Computed properties of CaNbB4 (P6/mmm)

The starting structure is a calculated one, made by putting other elements into a structure from the Materials Project or the Crystallography Open Database and relaxing it with the learned potential PET-OMat.

Method
r2SCAN: meta-GGA DFT (our DFT code), gave the structure
PBEsol: plane-wave DFT (our DFT code), relaxed for itself
SevenNet-l3i5: machine-learned potential, relaxed for itself

Computing times, on virtual CPUs of a shared AMD EPYC server
Method | k-points | One run
r2SCAN (our DFT code) | 13×13×5 | 18 s on 1 CPU
r2SCAN (VASP) | 13×13×5 | not given
PBEsol (our DFT code) | 13×13×5 | 10 s on 1 CPU
r2SCAN+D3(BJ) (our DFT code) | 13×13×5 | 11 s on 1 CPU
HSE06 (our DFT code) | 12×12×5 | 37 s on 4 CPUs
HSE12s (our DFT code) | 12×12×5 | 28 s on 4 CPUs
SevenNet-l3i5 | n/a | under 1 s on 1 CPU
PBEsol+DMFT (w2dynamics) | 12×12×4 | not given
One run is the wall time to compute the 6-atom cell from scratch, at fixed geometry with those k-points, plus any analysis of its bands, orbitals and charges, which differs between methods. DMFT's k-points and times are for primitive cells, which can have fewer atoms, and one run covers its bands and all the iterations of its loop.

The density of states is a broadened average over interpolated bands, and can be 20% or more from the value at the Fermi level itself.

Structure
The crystal is hexagonal (P6/mmm). Its primitive cell in fractional coordinates:
a, b, c = 3.109, 3.109, 7.49 Å; α, β, γ = 90°, 90°, 120°
B 0.3333 0.6667 0.2762
B 0.6667 0.3333 0.7238
B 0.6667 0.3333 0.2762
B 0.3333 0.6667 0.7238
Ca 0 0 0
Nb 0 0 0.5

Properties
Property | r2SCAN | PBEsol | SevenNet-l3i5
Formation energy (eV/atom) | −0.593 | −0.595 | −0.554
Volume per atom (Å³) | 10.45 | 10.25 | 10.58
Bulk modulus (GPa) | n/a | 195 | 204
Density of states at E_F (states/eV per atom) | 0.31 | 0.31 | n/a
Shear modulus (GPa) | n/a | 190 | 129
Debye temperature from elasticity (K) | n/a | 949 | 795
Highest phonon at Γ (cm⁻¹) | n/a | 796 | 761

It has no band gap in r2SCAN, and the states at the Fermi level are mainly B p and Nb d. It has none in HSE06 or HSE12s either. Dynamical mean-field theory (PBEsol+DMFT in w2dynamics; U = 3 eV and J = 0.48 eV on Nb d) describes the paramagnet at 600 K. Such results depend on U and J. The paramagnet is a Fermi liquid. It has a mass enhancement of 1.0 and no large unscreened d moment.

Stability
At 0 K, PBEsol finds no imaginary vibration at the zone centre.